Relaxed structures: Be2Hg2STe3

In Be2Hg2STe3, every Hg atom was replaced by Mg, Zn or Cd. Each began in the structure of Be2Hg2STe3, and the atoms and the lattice relaxed within its symmetry.

Be2Hg2STe3 (Pmm2), relaxed in BLYP+D4 (our DFT code):
{"group": "Pmm2", "cell": {"a": 4.068, "b": 4.142, "c": 12.363}, "sites": [["Be", "1a", 0, 0, 0.4707], ["Be", "1d", 0.5, 0.5, 0.2512], ["Hg", "1a", 0, 0, 0.0451], ["Hg", "1d", 0.5, 0.5, 0.7347], ["S", "1b", 0, 0.5, 0.174], ["Te", "1b", 0, 0.5, 0.5767], ["Te", "1c", 0.5, 0, 0.3595], ["Te", "1c", 0.5, 0, 0.8882]]}

Be2Hg2STe3 (Pmm2), relaxed in MS-PBEl (VASP):
{"group": "Pmm2", "cell": {"a": 4.117, "b": 4.184, "c": 12.205}, "sites": [["Be", "1a", 0, 0, 0.4742], ["Be", "1d", 0.5, 0.5, 0.2491], ["Hg", "1a", 0, 0, 0.0396], ["Hg", "1d", 0.5, 0.5, 0.7374], ["S", "1b", 0, 0.5, 0.1679], ["Te", "1b", 0, 0.5, 0.5838], ["Te", "1c", 0.5, 0, 0.3608], ["Te", "1c", 0.5, 0, 0.8872]]}

Be2Hg2STe3 (Pmm2), relaxed in HISS (our DFT code):
{"group": "Pmm2", "cell": {"a": 4.094, "b": 4.153, "c": 12.092}, "sites": [["Be", "1a", 0, 0, 0.4734], ["Be", "1d", 0.5, 0.5, 0.2483], ["Hg", "1a", 0, 0, 0.0423], ["Hg", "1d", 0.5, 0.5, 0.7377], ["S", "1b", 0, 0.5, 0.167], ["Te", "1b", 0, 0.5, 0.583], ["Te", "1c", 0.5, 0, 0.3598], ["Te", "1c", 0.5, 0, 0.8885]]}

Be2Mg2STe3 (Pmm2), relaxed in PBEsol (VASP):
{"group": "Pmm2", "cell": {"a": 4.04, "b": 4.109, "c": 11.934}, "sites": [["Be", "1a", 0, 0, 0.4739], ["Be", "1d", 0.5, 0.5, 0.2442], ["Mg", "1a", 0, 0, 0.0451], ["Mg", "1d", 0.5, 0.5, 0.7421], ["S", "1b", 0, 0.5, 0.1596], ["Te", "1b", 0, 0.5, 0.586], ["Te", "1c", 0.5, 0, 0.3577], ["Te", "1c", 0.5, 0, 0.8914]]}

Be2Mg2STe3 (Pmm2), relaxed in r2SCAN (our DFT code):
{"group": "Pmm2", "cell": {"a": 4.077, "b": 4.134, "c": 11.971}, "sites": [["Be", "1a", 0, 0, 0.4747], ["Be", "1d", 0.5, 0.5, 0.2442], ["Mg", "1a", 0, 0, 0.0436], ["Mg", "1d", 0.5, 0.5, 0.7428], ["S", "1b", 0, 0.5, 0.1573], ["Te", "1b", 0, 0.5, 0.5882], ["Te", "1c", 0.5, 0, 0.358], ["Te", "1c", 0.5, 0, 0.8912]]}

Be2Mg2STe3 (Pmm2), relaxed in BLYP+D4 (our DFT code):
{"group": "Pmm2", "cell": {"a": 4.039, "b": 4.096, "c": 11.881}, "sites": [["Be", "1a", 0, 0, 0.4746], ["Be", "1d", 0.5, 0.5, 0.2441], ["Mg", "1a", 0, 0, 0.0438], ["Mg", "1d", 0.5, 0.5, 0.7428], ["S", "1b", 0, 0.5, 0.1573], ["Te", "1b", 0, 0.5, 0.5883], ["Te", "1c", 0.5, 0, 0.3577], ["Te", "1c", 0.5, 0, 0.8914]]}

Be2Mg2STe3 (Pmm2), relaxed in MS-PBEl (VASP):
{"group": "Pmm2", "cell": {"a": 4.095, "b": 4.15, "c": 12.062}, "sites": [["Be", "1a", 0, 0, 0.4744], ["Be", "1d", 0.5, 0.5, 0.2452], ["Mg", "1a", 0, 0, 0.0437], ["Mg", "1d", 0.5, 0.5, 0.7422], ["S", "1b", 0, 0.5, 0.1578], ["Te", "1b", 0, 0.5, 0.5872], ["Te", "1c", 0.5, 0, 0.3586], ["Te", "1c", 0.5, 0, 0.8909]]}

Be2Mg2STe3 (Pmm2), relaxed in HISS (our DFT code):
{"group": "Pmm2", "cell": {"a": 4.051, "b": 4.112, "c": 11.958}, "sites": [["Be", "1a", 0, 0, 0.4745], ["Be", "1d", 0.5, 0.5, 0.2448], ["Mg", "1a", 0, 0, 0.0439], ["Mg", "1d", 0.5, 0.5, 0.7424], ["S", "1b", 0, 0.5, 0.1579], ["Te", "1b", 0, 0.5, 0.5874], ["Te", "1c", 0.5, 0, 0.3583], ["Te", "1c", 0.5, 0, 0.891]]}

Be2Zn2STe3 (Pmm2), relaxed in BLYP+D4 (our DFT code):
{"group": "Pmm2", "cell": {"a": 3.996, "b": 4.024, "c": 11.414}, "sites": [["Be", "1a", 0, 0, 0.4807], ["Be", "1d", 0.5, 0.5, 0.2383], ["S", "1b", 0, 0.5, 0.1492], ["Te", "1b", 0, 0.5, 0.6004], ["Te", "1c", 0.5, 0, 0.3588], ["Te", "1c", 0.5, 0, 0.8903], ["Zn", "1a", 0, 0, 0.0356], ["Zn", "1d", 0.5, 0.5, 0.7468]]}

Be2Zn2STe3 (Pmm2), relaxed in MS-PBEl (VASP):
{"group": "Pmm2", "cell": {"a": 4.035, "b": 4.065, "c": 11.46}, "sites": [["Be", "1a", 0, 0, 0.4827], ["Be", "1d", 0.5, 0.5, 0.238], ["S", "1b", 0, 0.5, 0.1464], ["Te", "1b", 0, 0.5, 0.6036], ["Te", "1c", 0.5, 0, 0.3601], ["Te", "1c", 0.5, 0, 0.889], ["Zn", "1a", 0, 0, 0.0328], ["Zn", "1d", 0.5, 0.5, 0.7474]]}

Be2Zn2STe3 (Pmm2), relaxed in HISS (our DFT code):
{"group": "Pmm2", "cell": {"a": 4.004, "b": 4.027, "c": 11.411}, "sites": [["Be", "1a", 0, 0, 0.4819], ["Be", "1d", 0.5, 0.5, 0.2377], ["S", "1b", 0, 0.5, 0.1466], ["Te", "1b", 0, 0.5, 0.6025], ["Te", "1c", 0.5, 0, 0.3594], ["Te", "1c", 0.5, 0, 0.8899], ["Zn", "1a", 0, 0, 0.0344], ["Zn", "1d", 0.5, 0.5, 0.7476]]}

Be2Cd2STe3 (Pmm2), relaxed in BLYP+D4 (our DFT code):
{"group": "Pmm2", "cell": {"a": 4.068, "b": 4.138, "c": 12.199}, "sites": [["Be", "1a", 0, 0, 0.4718], ["Be", "1d", 0.5, 0.5, 0.2495], ["Cd", "1a", 0, 0, 0.0447], ["Cd", "1d", 0.5, 0.5, 0.737], ["S", "1b", 0, 0.5, 0.1691], ["Te", "1b", 0, 0.5, 0.58], ["Te", "1c", 0.5, 0, 0.3589], ["Te", "1c", 0.5, 0, 0.889]]}

Be2Cd2STe3 (Pmm2), relaxed in MS-PBEl (VASP):
{"group": "Pmm2", "cell": {"a": 4.113, "b": 4.183, "c": 12.217}, "sites": [["Be", "1a", 0, 0, 0.4737], ["Be", "1d", 0.5, 0.5, 0.2489], ["Cd", "1a", 0, 0, 0.0415], ["Cd", "1d", 0.5, 0.5, 0.7383], ["S", "1b", 0, 0.5, 0.1659], ["Te", "1b", 0, 0.5, 0.5835], ["Te", "1c", 0.5, 0, 0.3601], ["Te", "1c", 0.5, 0, 0.8881]]}

Be2Cd2STe3 (Pmm2), relaxed in HISS (our DFT code):
{"group": "Pmm2", "cell": {"a": 4.087, "b": 4.153, "c": 12.103}, "sites": [["Be", "1a", 0, 0, 0.4733], ["Be", "1d", 0.5, 0.5, 0.2483], ["Cd", "1a", 0, 0, 0.0432], ["Cd", "1d", 0.5, 0.5, 0.7386], ["S", "1b", 0, 0.5, 0.1653], ["Te", "1b", 0, 0.5, 0.5831], ["Te", "1c", 0.5, 0, 0.3594], ["Te", "1c", 0.5, 0, 0.8889]]}

Be2Cd2STe3 (Pmm2), held on the lattice of Be2Hg2STe3, relaxed in HSE06 (our DFT code):
{"group": "Pmm2", "cell": {"a": 4.101, "b": 4.167, "c": 12.167}, "sites": [["Be", "1a", 0, 0, 0.4728], ["Be", "1d", 0.5, 0.5, 0.2489], ["Cd", "1a", 0, 0, 0.0436], ["Cd", "1d", 0.5, 0.5, 0.738], ["S", "1b", 0, 0.5, 0.1665], ["Te", "1b", 0, 0.5, 0.582], ["Te", "1c", 0.5, 0, 0.3594], ["Te", "1c", 0.5, 0, 0.8889]]}

Be2Cd2STe3 (Pmm2), held on the lattice of Be2Hg2STe3, relaxed in BLYP+D4 (our DFT code):
{"group": "Pmm2", "cell": {"a": 4.068, "b": 4.142, "c": 12.363}, "sites": [["Be", "1a", 0, 0, 0.472], ["Be", "1d", 0.5, 0.5, 0.2498], ["Cd", "1a", 0, 0, 0.0442], ["Cd", "1d", 0.5, 0.5, 0.737], ["S", "1b", 0, 0.5, 0.1687], ["Te", "1b", 0, 0.5, 0.5802], ["Te", "1c", 0.5, 0, 0.3592], ["Te", "1c", 0.5, 0, 0.8888]]}

Be2Cd2STe3 (Pmm2), held on the lattice of Be2Hg2STe3, relaxed in MS-PBEl (VASP):
{"group": "Pmm2", "cell": {"a": 4.117, "b": 4.184, "c": 12.206}, "sites": [["Be", "1a", 0, 0, 0.4737], ["Be", "1d", 0.5, 0.5, 0.2489], ["Cd", "1a", 0, 0, 0.0415], ["Cd", "1d", 0.5, 0.5, 0.7382], ["S", "1b", 0, 0.5, 0.1659], ["Te", "1b", 0, 0.5, 0.5836], ["Te", "1c", 0.5, 0, 0.3601], ["Te", "1c", 0.5, 0, 0.8881]]}

Be2Cd2STe3 (Pmm2), held on the lattice of Be2Hg2STe3, relaxed in HISS (our DFT code):
{"group": "Pmm2", "cell": {"a": 4.094, "b": 4.153, "c": 12.094}, "sites": [["Be", "1a", 0, 0, 0.4732], ["Be", "1d", 0.5, 0.5, 0.2482], ["Cd", "1a", 0, 0, 0.0431], ["Cd", "1d", 0.5, 0.5, 0.7385], ["S", "1b", 0, 0.5, 0.1654], ["Te", "1b", 0, 0.5, 0.5832], ["Te", "1c", 0.5, 0, 0.3594], ["Te", "1c", 0.5, 0, 0.889]]}
